Relaxed structures: RuSn2

In RuSn2, every Sn atom was replaced by Ga, Ge or Cd. Each began in the structure of RuSn2, and the atoms and the lattice relaxed within its symmetry.

RuSn2 (I4/mcm), relaxed in optB86b-vdW (VASP):
{"group": "I4/mcm", "cell": {"a": 6.395, "c": 5.756}, "sites": [["Ru", "4a", 0, 0, 0.25], ["Sn", "8h", 0.1628, 0.3372, 0.5]]}

RuSn2 (I4/mcm), relaxed in GAM (VASP):
{"group": "I4/mcm", "cell": {"a": 6.471, "c": 5.656}, "sites": [["Ru", "4a", 0, 0, 0.25], ["Sn", "8h", 0.1628, 0.3372, 0.5]]}

RuSn2 (I4/mcm), relaxed in r2SCAN+D3(BJ) (our DFT code):
{"group": "I4/mcm", "cell": {"a": 6.349, "c": 5.739}, "sites": [["Ru", "4a", 0, 0, 0.25], ["Sn", "8h", 0.1631, 0.3369, 0.5]]}

RuGa2 (P4/mmm), relaxed in GAM (VASP):
{"group": "P4/mmm", "cell": {"a": 4.289, "c": 2.866}, "sites": [["Ga", "2f", 0, 0.5, 0], ["Ru", "1b", 0, 0, 0.5]]}

RuGa2 (P4/mmm), relaxed in r2SCAN+D3(BJ) (our DFT code):
{"group": "P4/mmm", "cell": {"a": 4.174, "c": 2.841}, "sites": [["Ga", "2f", 0, 0.5, 0], ["Ru", "1b", 0, 0, 0.5]]}

RuGa2 (P4/mmm), relaxed in HISS (our DFT code):
{"group": "P4/mmm", "cell": {"a": 4.167, "c": 2.836}, "sites": [["Ga", "2f", 0, 0.5, 0], ["Ru", "1b", 0, 0, 0.5]]}

RuGe2 (I4/mcm), unstable to distortion according to a learned potential, relaxed in GAM (VASP):
{"group": "I4/mcm", "cell": {"a": 5.847, "c": 5.438}, "sites": [["Ge", "8h", 0.154, 0.346, 0.5], ["Ru", "4a", 0, 0, 0.25]]}

RuGe2 (I4/mcm), unstable to distortion according to a learned potential, relaxed in r2SCAN+D3(BJ) (our DFT code):
{"group": "I4/mcm", "cell": {"a": 5.771, "c": 5.513}, "sites": [["Ge", "8h", 0.1533, 0.3467, 0.5], ["Ru", "4a", 0, 0, 0.25]]}

RuGe2 (I4/mcm), unstable to distortion according to a learned potential, relaxed in HISS (our DFT code):
{"group": "I4/mcm", "cell": {"a": 5.728, "c": 5.494}, "sites": [["Ge", "8h", 0.1542, 0.3458, 0.5], ["Ru", "4a", 0, 0, 0.25]]}

RuCd2 (I4/mcm), relaxed in PBEsol (our DFT code):
{"group": "I4/mcm", "cell": {"a": 6.794, "c": 4.853}, "sites": [["Cd", "8h", 0.1619, 0.3381, 0], ["Ru", "4a", 0, 0, 0.25]]}

RuCd2 (I4/mcm), relaxed in optB86b-vdW (VASP):
{"group": "I4/mcm", "cell": {"a": 6.876, "c": 4.847}, "sites": [["Cd", "8h", 0.1599, 0.3401, 0], ["Ru", "4a", 0, 0, 0.25]]}

RuCd2 (I4/mcm), relaxed in GAM (VASP):
{"group": "I4/mcm", "cell": {"a": 7.028, "c": 4.932}, "sites": [["Cd", "8h", 0.1582, 0.3418, 0], ["Ru", "4a", 0, 0, 0.25]]}

RuCd2 (I4/mcm), relaxed in r2SCAN+D3(BJ) (our DFT code):
{"group": "I4/mcm", "cell": {"a": 6.827, "c": 4.836}, "sites": [["Cd", "8h", 0.1608, 0.3392, 0], ["Ru", "4a", 0, 0, 0.25]]}

RuCd2 (I4/mcm), relaxed in HSE06 (our DFT code):
{"group": "I4/mcm", "cell": {"a": 6.979, "c": 4.702}, "sites": [["Cd", "8h", 0.1581, 0.3419, 0], ["Ru", "4a", 0, 0, 0.25]]}

RuCd2 (I4/mcm), relaxed in HISS (our DFT code):
{"group": "I4/mcm", "cell": {"a": 6.972, "c": 4.664}, "sites": [["Cd", "8h", 0.1573, 0.3427, 0], ["Ru", "4a", 0, 0, 0.25]]}

RuCd2 (I4/mcm), held on the lattice of RuSn2, relaxed in r2SCAN (our DFT code):
{"group": "I4/mcm", "cell": {"a": 6.381, "c": 5.767}, "sites": [["Cd", "8h", 0.2086, 0.2914, 0.5], ["Ru", "4a", 0, 0, 0.25]]}

RuCd2 (I4/mcm), held on the lattice of RuSn2, relaxed in PBEsol (our DFT code):
{"group": "I4/mcm", "cell": {"a": 6.357, "c": 5.708}, "sites": [["Cd", "8h", 0.2009, 0.2991, 0.5], ["Ru", "4a", 0, 0, 0.25]]}

RuCd2 (I4/mcm), held on the lattice of RuSn2, relaxed in GAM (VASP):
{"group": "I4/mcm", "cell": {"a": 6.47, "c": 5.655}, "sites": [["Cd", "8h", 0.1649, 0.3351, 0.5], ["Ru", "4a", 0, 0, 0.25]]}

RuCd2 (I4/mcm), held on the lattice of RuSn2, relaxed in r2SCAN+D3(BJ) (our DFT code):
{"group": "I4/mcm", "cell": {"a": 6.348, "c": 5.74}, "sites": [["Cd", "8h", 0.2, 0.3, 0.5], ["Ru", "4a", 0, 0, 0.25]]}

RuCd2 (I4/mcm), held on the lattice of RuSn2, relaxed in HSE06 (our DFT code):
{"group": "I4/mcm", "cell": {"a": 6.331, "c": 5.767}, "sites": [["Cd", "8h", 0.1951, 0.3049, 0.5], ["Ru", "4a", 0, 0, 0.25]]}

RuCd2 (I4/mcm), held on the lattice of RuSn2, relaxed in HISS (our DFT code):
{"group": "I4/mcm", "cell": {"a": 6.29, "c": 5.755}, "sites": [["Cd", "8h", 0.1935, 0.3065, 0.5], ["Ru", "4a", 0, 0, 0.25]]}
